Crystal record: PtPb3SeTe3 (R3m)

This crystal was modelled from SnGe3SeTe3 (R3m; itself made from GeTe by substitution) by replacing Ge by Pb, then replacing Sn by Pt.

How was it computed?
Our DFT code relaxed the cell in r2SCAN, with our DFT code's soft PAW datasets, plane waves to 500 eV, Gaussian smearing of 0.1 eV. A copy was also relaxed with PBEsol (our DFT code), the machine-learned potential SevenNet-l3i5 and r2SCAN+rVV10 (our DFT code).

Computing times, on virtual CPUs of a shared AMD EPYC server
Method | k-points | One run
r2SCAN (our DFT code) | 9×9×9 | 3.9 min on 1 CPU
r2SCAN (VASP) | 9×9×9 | not given
PBEsol (our DFT code) | 9×9×9 | 1.9 min on 1 CPU
TASK (VASP) | 9×9×9 | not given
r2SCAN+rVV10 (our DFT code) | 9×9×9 | 2.5 min on 1 CPU
HSE06 (our DFT code) | 5×5×5 | 2.7 min on 6 CPUs
HSE06 (VASP) | 5×5×5 | not given
SevenNet-l3i5 | n/a | under 1 s on 1 CPU
One run is the wall time to compute the 8-atom cell from scratch, at fixed geometry with those k-points, plus any analysis of its bands, orbitals and charges, which differs between methods.

The density of states is a broadened average over interpolated bands, and can be 20% or more from the value at the Fermi level itself.

What does the calculation predict?
Property | r2SCAN | PBEsol | SevenNet-l3i5 | r2SCAN+rVV10
Formation energy (eV/atom) | −0.371 | −0.300 | −0.372 | n/a
Volume per atom (Å³) | 29.62 | 28.44 | 29.68 | 28.94
Bulk modulus (GPa) | n/a | n/a | 48 | n/a
Density of states at E_F (states/eV per atom) | 0.41 | 0.43 | n/a | 0.43

It has no band gap in r2SCAN, and the states at the Fermi level are mainly Pb p, Te p and Pt d. The tight-binding model GFN1-xTB disagrees on the volume per atom, giving 26.30 Å³.

What is known of its stability?
At 0 K, SevenNet-l3i5 finds no imaginary vibration in a supercell of 32 atoms.

Where are the atoms?
data_PtPb3SeTe3
_symmetry_space_group_name_H-M 'R3m'
_symmetry_Int_Tables_number 160
_cell_length_a 4.198
_cell_length_b 4.198
_cell_length_c 46.565
_cell_angle_alpha 90
_cell_angle_beta 90
_cell_angle_gamma 120
loop_
_atom_site_label
_atom_site_fract_x
_atom_site_fract_y
_atom_site_fract_z
Pb1 0 0 0.9958
Pb2 0 0 0.5
Pb3 0 0 0.7518
Se1 0 0 0.1308
Pt1 0 0 0.2479
Te1 0 0 0.6117
Te2 0 0 0.887
Te3 0 0 0.375